Crystal record: V6GaAl5 (C2/m)

V6GaAl5 was derived from Ti6GaAl5 (C2/m; itself made from TiAl by substitution) by replacing Ti by V.

Method
PBEsol: plane-wave DFT, gave the structure
PET-OMAD-S: machine-learned potential, relaxed for itself

Computing times, on virtual CPUs of a shared Intel Xeon (Granite Rapids) server
Method | k-points | One run
PBEsol | 6×6×5 | 74 s on 1 CPU
PET-OMAD-S | n/a | under 1 s on 1 CPU
One run is the wall time to compute the 12-atom cell from scratch, at fixed geometry with those k-points, plus any analysis of its bands, orbitals and charges, which differs between methods.

The density of states is a broadened average over interpolated bands, and can be 20% or more from the value at the Fermi level itself.

Structure
The crystal is monoclinic (C2/m). Its primitive cell in fractional coordinates:
a, b, c = 5.336, 5.336, 6.115 Å; α, β, γ = 100.89°, 100.89°, 97.72°
Al 0.8336 0.8336 0.8329
Al 0.1664 0.1664 0.1671
Al 0.5 0.5 0.5
Al 0.3328 0.3328 0.8326
Al 0.6672 0.6672 0.1674
V 0.1674 0.6659 0.1666
V 0.5 0 0.5
V 0.3341 0.8326 0.8334
V 0.8326 0.3341 0.8334
V 0.6659 0.1674 0.1666
V 0 0.5 0.5
Ga 0 0 0.5

Stability
At 0 K, PET-OMAD-S finds no imaginary vibration in a supercell of 48 atoms.

Properties
Property | PBEsol | PET-OMAD-S
Formation energy (eV/atom) | −0.219 | −0.213
Volume per atom (Å³) | 13.77 | 13.76
Bulk modulus (GPa) | n/a | 150
Density of states within 0.4 eV of E_F (states/eV per atom) | 0.70 | n/a

It has no band gap in PBEsol, and the states at the Fermi level are mainly V d.